Crystal record: YMn2Al3 (P6/mmm)

YMn2Al3 was derived from YNi2Al3 (P6/mmm) by replacing Ni by Mn.

How was it computed?
We optimised the atoms and lattice with plane-wave PBEsol in GPAW, keeping the symmetry. We then ran MS2 (VASP) and LDA (VASP) on the result. For comparison we relaxed it with the machine-learned potential PET-OMat-S.

Computing times, on virtual CPUs of a shared server
Method | k-points | One run
PBEsol (GPAW) | 4×4×7 | 9.9 min on 8 CPUs
LDA (VASP) | 4×4×7 | not given
MS2 (VASP) | 4×4×7 | not given
PET-OMat-S | n/a | under 1 s on 1 CPU
One run is the wall time to compute the 18-atom cell from scratch, at fixed geometry with those k-points, plus any analysis of its bands, orbitals and charges, which differs between methods.

The density of states is a broadened average over interpolated bands, and can be 20% or more from the value at the Fermi level itself. The formation energy's elemental references include antiferromagnetic fcc Mn. The spins were started parallel, and another order may lie lower.

What does the calculation predict?
Formation energy (eV/atom): PBEsol gives −0.257, PET-OMat-S gives −0.307
Spin moment per atom (μB): PBEsol gives 0.84, MS2 gives 0.97, LDA gives 0.71
Volume per atom (Å³): PBEsol gives 16.79, PET-OMat-S gives 17.31
Bulk modulus (GPa): PET-OMat-S gives 99
Density of states within 0.4 eV of E_F (states/eV per atom): PBEsol gives 0.82, MS2 gives 0.59, LDA gives 0.96

It has no band gap in PBEsol, and the states at the Fermi level are mainly Mn d.

What is known of its stability?
At 0 K, PET-OMat-S finds no imaginary vibration in a supercell of 72 atoms.

Where are the atoms?
The crystal is hexagonal (P6/mmm). Its primitive cell in extended XYZ format, in Å:
18
Lattice="-7.906 0 4.5645 7.906 0 4.5645 0 4.1869 0" pbc="T T T"
Al 2.334 2.093 1.347
Al 3.953 0 2.282
Al 0 0 4.565
Al -3.953 0 2.282
Al -5.572 2.093 3.217
Al 0 2.093 6.434
Al -2.334 2.093 1.347
Al 5.572 2.093 3.217
Al 0 2.093 2.695
Mn -5.075 0 4.565
Mn -1.416 0 6.677
Mn 5.075 0 4.565
Mn 1.416 0 6.677
Mn -1.416 0 2.452
Mn 1.416 0 2.452
Y 2.635 2.093 4.565
Y -2.635 2.093 4.565
Y 0 0 0